Relaxed structures: TaN

In TaN, every N atom was replaced by C, P or As. Each began in the structure of TaN, and the atoms and the lattice relaxed within its symmetry.

TaC (P63/mmc), relaxed in PBE (GPAW):
{"group": "P6_3/mmc", "cell": {"a": 3.134, "c": 5.559}, "sites": [["C", "2c", "1/3", "2/3", 0.25], ["Ta", "2a", 0, 0, 0]]}

TaP (P63/mmc), relaxed in PBE (GPAW):
{"group": "P6_3/mmc", "cell": {"a": 3.299, "c": 6.738}, "sites": [["P", "2c", "1/3", "2/3", 0.25], ["Ta", "2a", 0, 0, 0]]}

TaC (P63/mmc), held on the lattice of TaN, relaxed in PBE (GPAW):
{"group": "P6_3/mmc", "cell": {"a": 2.918, "c": 5.914}, "sites": [["C", "2c", "1/3", "2/3", 0.25], ["Ta", "2a", 0, 0, 0]]}
